Relaxed structures: Ti4N3

One point defect at a time was put into Ti4N3: Ti vacancy (4-fold site); Ti interstitial. The perfect cell has 28 atoms. Its lattice was held, and the atoms relaxed.

A neutral Ti vacancy (4-fold site) in Ti4N3 (Cmmm), 28-atom cell, relaxed in r2SCAN:
{"group": "Fmm2", "cell": {"a": 5.997, "b": 16.812, "c": 11.912}, "sites": [["N", "8b", 0.25, 0.25, 0.499], ["N", "8c", 0, 0.1225, 0.6241], ["N", "8c", 0, 0.1243, 0.8756], ["N", "8c", 0, 0.1251, 0.3737], ["N", "8c", 0, 0.1292, 0.1255], ["N", "8d", 0.2396, 0, 0.7526], ["Ti", "4a", 0, 0, 0.3675], ["Ti", "4a", 0, 0, 0.6354], ["Ti", "4a", 0, 0, 0.8741], ["Ti", "8c", 0, 0.2475, 0.6185], ["Ti", "8c", 0, 0.2495, 0.8793], ["Ti", "16e", 0.2439, 0.1194, 0.2476], ["Ti", "16e", 0.2463, 0.1272, 0.0014]]}

A neutral Ti vacancy (4-fold site) in Ti4N3 (Cmmm), 28-atom cell, relaxed in PBEsol:
{"group": "Fmm2", "cell": {"a": 5.958, "b": 16.715, "c": 11.827}, "sites": [["N", "8b", 0.25, 0.25, 0.4993], ["N", "8c", 0, 0.1227, 0.6242], ["N", "8c", 0, 0.1244, 0.8753], ["N", "8c", 0, 0.1251, 0.3739], ["N", "8c", 0, 0.1288, 0.1257], ["N", "8d", 0.2411, 0, 0.7522], ["Ti", "4a", 0, 0, 0.3668], ["Ti", "4a", 0, 0, 0.6354], ["Ti", "4a", 0, 0, 0.8739], ["Ti", "8c", 0, 0.2476, 0.6183], ["Ti", "8c", 0, 0.2497, 0.8797], ["Ti", "16e", 0.2444, 0.1193, 0.2477], ["Ti", "16e", 0.2462, 0.1276, 0.0014]]}

A neutral Ti interstitial in Ti4N3 (Cmmm), 28-atom cell, relaxed in r2SCAN:
29
Lattice="0 0 5.9973 5.956 0 2.9987 0 8.4058 -2.9987" pbc="T T T"
N 4.406 6.273 0.016
N 1.404 6.421 0.008
Ti 4.429 8.336 -0.038
Ti 1.268 4.422 0.116
N 2.979 0.009 1.507
Ti 2.973 2.128 1.507
Ti 0.127 2.163 1.507
N 5.909 4.254 1.507
Ti 2.919 6.327 1.507
Ti 5.88 6.318 1.507
N 2.979 8.271 1.507
Ti 1.268 4.422 2.897
Ti 1.577 0.031 3.004
N 4.63 1.995 2.953
N 1.583 2.186 3.041
Ti 4.48 4.186 3.001
N 4.406 6.273 2.997
N 1.404 6.421 3.005
Ti 4.429 8.336 3.051
Ti 3.392 1.762 4.505
Ti 0.041 2.176 4.505
Ti 2.476 3.517 4.505
N 5.804 4.203 4.505
Ti 2.934 6.275 4.505
Ti 5.858 6.327 4.505
Ti 1.577 0.031 6.007
N 1.583 2.186 5.97
Ti 4.48 4.186 6.01
N 4.63 1.995 6.058

A neutral Ti interstitial in Ti4N3 (Cmmm), 28-atom cell, relaxed in PBEsol:
29
Lattice="0 0 5.9582 5.9134 0 2.9791 0 8.3576 -2.9791" pbc="T T T"
N 4.373 6.236 0.015
N 1.391 6.382 0.01
Ti 4.395 8.289 -0.034
Ti 1.254 4.389 0.121
N 2.959 0.006 1.497
Ti 2.966 2.094 1.497
Ti 0.123 2.159 1.497
N 5.868 4.231 1.497
Ti 2.896 6.29 1.497
Ti 5.837 6.272 1.497
N 2.964 8.216 1.497
N 4.594 1.989 2.937
Ti 1.254 4.389 2.873
Ti 1.565 0.033 2.986
N 1.582 2.18 3.024
Ti 4.454 4.161 2.973
N 4.373 6.236 2.979
N 1.391 6.382 2.984
Ti 4.395 8.289 3.028
Ti 3.351 1.741 4.476
Ti 0.048 2.173 4.476
Ti 2.462 3.508 4.476
N 5.755 4.182 4.476
Ti 2.909 6.263 4.476
Ti 5.815 6.276 4.476
N 1.582 2.18 5.928
Ti 1.565 0.033 5.966
N 4.594 1.989 6.015
Ti 4.454 4.161 5.979
